Relaxed structures: Co20Al3B6

In Co20Al3B6, one B atom in 6 was replaced by O, Se or Br. All runs used one cell of 29 atoms, in which the atoms and the lattice relaxed.

Co20Al3B6 (Fm-3m), spin-polarized, relaxed in r2SCAN:
{"group": "Fm-3m", "cell": {"a": 10.398}, "sites": [["Al", "4a", 0, 0, 0], ["Al", "8c", 0.25, 0.25, 0.25], ["B", "24e", 0, 0, 0.2759], ["Co", "32f", 0.1176, 0.1176, 0.3824], ["Co", "48h", 0, 0.1719, 0.1719]]}

Co20Al3B6 (Fm-3m), spin-polarized, relaxed in r2SCAN+rVV10:
{"group": "Fm-3m", "cell": {"a": 10.373}, "sites": [["Al", "4a", 0, 0, 0], ["Al", "8c", 0.25, 0.25, 0.25], ["B", "24e", 0, 0, 0.2758], ["Co", "32f", 0.1177, 0.1177, 0.3823], ["Co", "48h", 0, 0.1719, 0.1719]]}

O substituting for B in Co20Al3B6 (Fm-3m), 1 in 6, spin-polarized, relaxed in r2SCAN:
{"group": "I4mm", "cell": {"a": 7.35, "c": 10.547}, "sites": [["Al", "2a", 0, 0, 0.0084], ["Al", "4b", 0, 0.5, 0.2491], ["B", "2a", 0, 0, 0.2753], ["B", "8c", 0.2264, 0.2264, 0.4997], ["Co", "8c", 0.1712, 0.1712, 0.8302], ["Co", "8c", 0.173, 0.173, 0.1729], ["Co", "8d", 0, 0.2358, 0.3822], ["Co", "8d", 0, 0.2388, 0.6163], ["Co", "8d", 0, 0.3447, 0.0019], ["O", "2a", 0, 0, 0.7057]]}

O substituting for B in Co20Al3B6 (Fm-3m), 1 in 6, spin-polarized, relaxed in PBEsol:
{"group": "I4mm", "cell": {"a": 7.305, "c": 10.376}, "sites": [["Al", "2a", 0, 0, 0.0056], ["Al", "4b", 0, 0.5, 0.2487], ["B", "2a", 0, 0, 0.2757], ["B", "8c", 0.2262, 0.2262, 0.4998], ["Co", "8c", 0.1711, 0.1711, 0.1723], ["Co", "8c", 0.1719, 0.1719, 0.8333], ["Co", "8d", 0, 0.2356, 0.3823], ["Co", "8d", 0, 0.236, 0.6166], ["Co", "8d", 0, 0.3414, 0.0012], ["O", "2a", 0, 0, 0.6994]]}

O substituting for B in Co20Al3B6 (Fm-3m), 1 in 6, spin-polarized, relaxed in r2SCAN+rVV10:
{"group": "I4mm", "cell": {"a": 7.332, "c": 10.518}, "sites": [["Al", "2a", 0, 0, 0.0083], ["Al", "4b", 0, 0.5, 0.2491], ["B", "2a", 0, 0, 0.2754], ["B", "8c", 0.2265, 0.2265, 0.4996], ["Co", "8c", 0.171, 0.171, 0.8301], ["Co", "8c", 0.173, 0.173, 0.1729], ["Co", "8d", 0, 0.236, 0.3821], ["Co", "8d", 0, 0.2388, 0.6164], ["Co", "8d", 0, 0.3448, 0.0019], ["O", "2a", 0, 0, 0.7063]]}

Se substituting for B in Co20Al3B6 (Fm-3m), 1 in 6, spin-polarized, relaxed in r2SCAN:
{"group": "I4mm", "cell": {"a": 7.454, "c": 10.6}, "sites": [["Al", "2a", 0, 0, 0.0024], ["Al", "4b", 0, 0.5, 0.252], ["B", "2a", 0, 0, 0.2741], ["B", "8c", 0.2255, 0.2255, 0.5015], ["Co", "8c", 0.1706, 0.1706, 0.1719], ["Co", "8c", 0.1823, 0.1823, 0.8346], ["Co", "8d", 0, 0.2333, 0.3815], ["Co", "8d", 0, 0.2484, 0.6103], ["Co", "8d", 0, 0.3439, 0.999], ["Se", "2a", 0, 0, 0.724]]}

Se substituting for B in Co20Al3B6 (Fm-3m), 1 in 6, spin-polarized, relaxed in PBEsol:
{"group": "I4mm", "cell": {"a": 7.387, "c": 10.513}, "sites": [["Al", "2a", 0, 0, 0.9988], ["Al", "4b", 0, 0.5, 0.2543], ["B", "2a", 0, 0, 0.2764], ["B", "8c", 0.2237, 0.2237, 0.5014], ["Co", "8c", 0.1673, 0.1673, 0.1691], ["Co", "8c", 0.1812, 0.1812, 0.8356], ["Co", "8d", 0, 0.2326, 0.3819], ["Co", "8d", 0, 0.2506, 0.6112], ["Co", "8d", 0, 0.3398, 0.9989], ["Se", "2a", 0, 0, 0.7232]]}

Se substituting for B in Co20Al3B6 (Fm-3m), 1 in 6, spin-polarized, relaxed in r2SCAN+rVV10:
{"group": "I4mm", "cell": {"a": 7.434, "c": 10.572}, "sites": [["Al", "2a", 0, 0, 0.0021], ["Al", "4b", 0, 0.5, 0.2524], ["B", "2a", 0, 0, 0.2743], ["B", "8c", 0.2253, 0.2253, 0.5014], ["Co", "8c", 0.1705, 0.1705, 0.1718], ["Co", "8c", 0.1823, 0.1823, 0.8345], ["Co", "8d", 0, 0.2334, 0.3816], ["Co", "8d", 0, 0.2487, 0.6106], ["Co", "8d", 0, 0.3438, 0.9989], ["Se", "2a", 0, 0, 0.7239]]}

Br substituting for B in Co20Al3B6 (Fm-3m), 1 in 6, spin-polarized, relaxed in r2SCAN:
{"group": "I4mm", "cell": {"a": 7.457, "c": 10.648}, "sites": [["Al", "2a", 0, 0, 0.0061], ["Al", "4b", 0, 0.5, 0.2525], ["B", "2a", 0, 0, 0.2737], ["B", "8c", 0.2257, 0.2257, 0.5008], ["Br", "2a", 0, 0, 0.7214], ["Co", "8c", 0.1713, 0.1713, 0.1721], ["Co", "8c", 0.1825, 0.1825, 0.8361], ["Co", "8d", 0, 0.2332, 0.3811], ["Co", "8d", 0, 0.2506, 0.6095], ["Co", "8d", 0, 0.3438, 0.9989]]}

Br substituting for B in Co20Al3B6 (Fm-3m), 1 in 6, spin-polarized, relaxed in PBEsol:
{"group": "I4mm", "cell": {"a": 7.39, "c": 10.538}, "sites": [["Al", "2a", 0, 0, 0.0015], ["Al", "4b", 0, 0.5, 0.2549], ["B", "2a", 0, 0, 0.2762], ["B", "8c", 0.2243, 0.2243, 0.501], ["Br", "2a", 0, 0, 0.7214], ["Co", "8c", 0.1676, 0.1676, 0.1694], ["Co", "8c", 0.1811, 0.1811, 0.8359], ["Co", "8d", 0, 0.2324, 0.382], ["Co", "8d", 0, 0.2523, 0.6108], ["Co", "8d", 0, 0.3396, 0.9988]]}

Br substituting for B in Co20Al3B6 (Fm-3m), 1 in 6, spin-polarized, relaxed in r2SCAN+rVV10:
{"group": "I4mm", "cell": {"a": 7.437, "c": 10.617}, "sites": [["Al", "2a", 0, 0, 0.0057], ["Al", "4b", 0, 0.5, 0.2528], ["B", "2a", 0, 0, 0.2739], ["B", "8c", 0.2256, 0.2256, 0.5007], ["Br", "2a", 0, 0, 0.7214], ["Co", "8c", 0.1712, 0.1712, 0.172], ["Co", "8c", 0.1823, 0.1823, 0.8358], ["Co", "8d", 0, 0.2333, 0.3812], ["Co", "8d", 0, 0.2507, 0.6098], ["Co", "8d", 0, 0.3437, 0.9988]]}
